Relaxed structures: BPO4

Biaxial strain was applied to BPO4 in the (100) plane. Positive strain is tensile. The atoms and the rest of the lattice relaxed, so that the only stress is the imposed one.

BPO4 (I-4), relaxed in optB88-vdW (CP2K):
{"group": "I-4", "cell": {"a": 4.309, "c": 6.706}, "sites": [["B", "2d", 0, 0.5, 0.75], ["O", "8g", 0.1512, 0.7407, 0.8732], ["P", "2a", 0, 0, 0]]}

BPO4 (I-4), -1.5% biaxial strain in the (100) plane, relaxed in PBEsol (Quantum ESPRESSO):
{"group": "C2", "cell": {"a": 6.147, "b": 6.574, "c": 4.311, "beta": 134.54}, "sites": [["B", "2b", 0, 0.2508, 0.5], ["O", "4c", 0.1446, 0.1271, 0.8847], ["O", "4c", 0.2404, 0.3731, 0.5949], ["P", "2a", 0, 0.9989, 0]]}

BPO4 (I-4), -1.5% biaxial strain in the (100) plane, relaxed in optB88-vdW (CP2K):
{"group": "C2", "cell": {"a": 6.062, "b": 6.605, "c": 4.244, "beta": 134.44}, "sites": [["B", "2b", 0, 0.2509, 0.5], ["O", "4c", 0.1553, 0.1268, 0.8952], ["O", "4c", 0.2402, 0.3734, 0.5835], ["P", "2a", 0, 0.9987, 0]]}

BPO4 (I-4), +1.5% biaxial strain in the (100) plane, relaxed in PBEsol (Quantum ESPRESSO):
{"group": "C2", "cell": {"a": 6.235, "b": 6.774, "c": 4.375, "beta": 134.57}, "sites": [["B", "2b", 0, 0.2506, 0.5], ["O", "4c", 0.1314, 0.1271, 0.3903], ["O", "4c", 0.2414, 0.3731, 0.8732], ["P", "2a", 0, 0.9991, 0]]}

BPO4 (I-4), +1.5% biaxial strain in the (100) plane, relaxed in optB88-vdW (CP2K):
{"group": "C2", "cell": {"a": 6.135, "b": 6.806, "c": 4.303, "beta": 134.53}, "sites": [["B", "2b", 0, 0.2506, 0.5], ["O", "4c", 0.1446, 0.127, 0.4035], ["O", "4c", 0.2413, 0.3732, 0.8867], ["P", "2a", 0, 0.999, 0]]}

BPO4 (I-4), +3% biaxial strain in the (100) plane, relaxed in PBEsol (Quantum ESPRESSO):
{"group": "C2", "cell": {"a": 6.283, "b": 6.874, "c": 4.377, "beta": 134.15}, "sites": [["B", "2b", 0, 0.7489, 0.5], ["O", "4c", 0.1242, 0.8729, 0.8656], ["O", "4c", 0.242, 0.6268, 0.6176], ["P", "2a", 0, 0.0017, 0]]}

BPO4 (I-4), +3% biaxial strain in the (100) plane, relaxed in optB88-vdW (CP2K):
{"group": "C2", "cell": {"a": 6.174, "b": 6.907, "c": 4.292, "beta": 134.03}, "sites": [["B", "2b", 0, 0.7488, 0.5], ["O", "4c", 0.1388, 0.873, 0.8801], ["O", "4c", 0.2419, 0.6266, 0.6018], ["P", "2a", 0, 0.002, 0]]}

BPO4 (I-4), +3% biaxial strain in the (100) plane, other dimensions held, relaxed in PBEsol (Quantum ESPRESSO):
{"group": "C2", "cell": {"a": 6.283, "b": 6.874, "c": 4.377, "beta": 134.15}, "sites": [["B", "2b", 0, 0.2511, 0.5], ["O", "4c", 0.1242, 0.1271, 0.3828], ["O", "4c", 0.242, 0.3732, 0.8665], ["P", "2a", 0, 0.9983, 0]]}

BPO4 (I-4), +3% biaxial strain in the (100) plane, other dimensions held, relaxed in optB88-vdW (CP2K):
{"group": "C2", "cell": {"a": 6.186, "b": 6.907, "c": 4.309, "beta": 134.15}, "sites": [["B", "2b", 0, 0.251, 0.5], ["O", "4c", 0.1377, 0.127, 0.3963], ["O", "4c", 0.2419, 0.3734, 0.8808], ["P", "2a", 0, 0.9982, 0]]}
